Relaxed structures: Cd2ZnTe3

Films of Cd2ZnTe3 with (11-20) faces were cut to different thicknesses. Each has the bulk's composition, and bare surfaces. Indices refer to the conventional cell of the ordered crystal (P3m1). On the cubic axes of the simpler crystal in which Zn and Cd aren't told apart, (11-20) is of the type {110}. The in-plane lattice was held at the bulk's, and all atoms relaxed.

The (11-20) surface of Cd2ZnTe3 (P3m1), 4.6 Å film, relaxed in PBE (Quantum ESPRESSO):
12
Lattice="11.2673 0 0 0 7.9281 0 0 0 15.2889" pbc="T T F"
Te 4.863 1.083 6.167
Te 8.702 3.839 6.196
Te 0.943 6.389 6.425
Cd 7.438 1.542 7.245
Zn 11.081 4.152 7.279
Cd 3.592 6.78 7.347
Cd 3.592 2.816 7.942
Zn 11.081 0.187 8.01
Cd 7.438 5.506 8.044
Te 0.943 2.425 8.863
Te 4.863 5.047 9.121
Te 8.702 7.803 9.093

The (11-20) surface of Cd2ZnTe3 (P3m1), 6.9 Å film, relaxed in PBE (Quantum ESPRESSO):
18
Lattice="11.2673 0 0 0 7.9281 0 0 0 17.5777" pbc="T T F"
Te 4.675 1.347 6.238
Te 8.633 3.99 6.26
Te 0.807 6.537 6.473
Cd 7.393 1.556 6.91
Cd 3.56 6.81 6.967
Zn 11.108 4.164 7.103
Te 0.942 2.435 8.789
Cd 3.867 2.395 8.789
Cd 7.787 5.047 8.789
Te 4.879 5.1 8.789
Zn 0.103 7.705 8.789
Te 8.657 7.795 8.789
Zn 11.108 4.164 10.474
Cd 3.56 6.81 10.611
Cd 7.393 1.556 10.667
Te 0.807 6.537 11.105
Te 4.675 1.347 11.339
Te 8.633 3.99 11.317

The (11-20) surface of Cd2ZnTe3 (P3m1), 9.2 Å film, relaxed in PBE (Quantum ESPRESSO):
24
Lattice="11.2673 0 0 0 7.9281 0 0 0 19.8666" pbc="T T F"
Te 4.708 1.314 6.144
Te 8.651 3.966 6.18
Te 0.795 6.551 6.496
Cd 7.376 1.599 7.009
Cd 3.526 6.878 7.091
Zn 11.062 4.203 7.196
Cd 3.786 2.505 8.546
Cd 7.671 5.162 8.553
Zn 0.056 7.807 8.717
Te 0.903 2.505 8.884
Te 4.806 5.162 8.899
Te 8.63 7.845 8.883
Te 4.806 1.198 10.967
Te 8.63 3.881 10.984
Te 0.903 6.469 10.983
Zn 0.056 3.843 11.15
Cd 7.671 1.198 11.314
Cd 3.786 6.469 11.32
Zn 11.062 0.239 12.671
Cd 3.526 2.914 12.775
Cd 7.376 5.563 12.858
Te 0.795 2.587 13.371
Te 8.651 0.002 13.687
Te 4.708 5.278 13.722
